W2TiCr3 (Amm2)

This crystal was derived from WCr2 (I4/mmm) by replacing 25% of the Cr by Mo in an ordered pattern, then replacing Mo by Ti.

The geometry is from r2SCAN (our DFT code, 500 eV cutoff) under symmetry constraints. Values from the hybrid HSE06 (our DFT code) and PBEsol (our DFT code) follow a separate relaxation.

Computing times, on virtual CPUs of a shared AMD EPYC server
Method | k-points | One run
r2SCAN (our DFT code) | 9×9×9 | 66 s on 1 CPU
PBEsol (our DFT code) | 9×9×9 | 52 s on 1 CPU
r2SCAN+rVV10 (our DFT code) | 9×9×9 | 46 s on 1 CPU
MS1 (VASP) | 9×9×9 | not given
HSE06 (our DFT code) | 7×7×7 | 54 s on 4 CPUs
HSEsol (our DFT code) | 7×7×7 | 62 s on 4 CPUs
One run is the wall time to compute the 6-atom cell from scratch, at fixed geometry with those k-points, plus any analysis of its bands, orbitals and charges, which differs between methods.

The properties listed below are for a state with no moment on Cr. HSE06 tends to make a metal's bands too wide and its moments too large, so a GGA is often nearer to measurement. The density of states is a broadened average over interpolated bands, and can be 20% or more from the value at the Fermi level itself.

The crystal is orthorhombic (Amm2). Its primitive cell in JSON:
{"lattice_angstrom": [[-3.0014, 3.0014, 0.0], [-3.0002, -3.0002, 0.0], [1.5001, 1.5001, 4.5254]], "species": ["Ti", "Cr", "Cr", "Cr", "W", "W"], "fractional": [[0.0, 0.3248, 0.6496], [0.5, 0.83, 0.66], [0.5, 0.1689, 0.3379], [0.0, 0.6656, 0.3312], [0.0, 0.005, 0.0101], [0.5, 0.5057, 0.0113]]}

At 0 K, r2SCAN finds no imaginary vibration at the zone centre. In r2SCAN it is unstable against its elements.

Formation energy (eV/atom): r2SCAN gives 0.158, HSE06 gives 0.546, PBEsol gives 0.013
Volume per atom (Å³): r2SCAN gives 13.58, HSE06 gives 13.47, PBEsol gives 13.34
Bulk modulus (GPa): PBEsol gives 254
Density of states at E_F (states/eV per atom): r2SCAN gives 0.53, HSE06 gives 0.40, PBEsol gives 0.54
Shear modulus (GPa): PBEsol gives 104
Debye temperature from elasticity (K): PBEsol gives 416

It has no band gap in r2SCAN. It has none in HSE06 or HSEsol either.